Relaxed structures: SnCu

The outermost plane of Sn on both faces of a (10-10) film of SnCu was replaced by Al, Au or Bi. The film has 8 atoms in its cell. They relaxed, at the in-plane lattice that an earlier step gave it.

A (10-10) film of SnCu, about 7 Å thick, with Al for the outermost Sn, relaxed in PBEsol (GPAW):
8
Lattice="4.1148 0 0 0 4.9913 0 0 0 18.3675" pbc="T T F"
Al 0 1.248 6.954
Cu 2.057 0.034 7.466
Cu 2.057 2.461 7.466
Sn 0 3.744 8.43
Sn 2.057 1.248 9.938
Cu 0 2.53 10.902
Cu 0 4.957 10.902
Al 2.057 3.744 11.413

A (10-10) film of SnCu, about 7 Å thick, with Au for the outermost Sn, relaxed in PBEsol (GPAW) (doubtful):
8
Lattice="4.1148 0 0 0 4.9913 0 0 0 18.3675" pbc="T T F"
Au 0 1.248 6.745
Cu 2.057 2.499 7.509
Cu 2.057 4.988 7.509
Sn 0 3.744 8.405
Sn 2.057 1.248 9.962
Cu 0 0.004 10.858
Cu 0 2.492 10.858
Au 2.057 3.744 11.622

A (10-10) film of SnCu, about 7 Å thick, with Bi for the outermost Sn, relaxed in PBEsol (GPAW):
8
Lattice="4.1148 0 0 0 4.9913 0 0 0 18.3675" pbc="T T F"
Bi 0 1.248 6.143
Cu 2.057 0.03 7.481
Cu 2.057 2.466 7.481
Sn 0 3.744 8.357
Sn 2.057 1.248 10.011
Cu 0 2.525 10.886
Cu 0 4.962 10.886
Bi 2.057 3.744 12.224
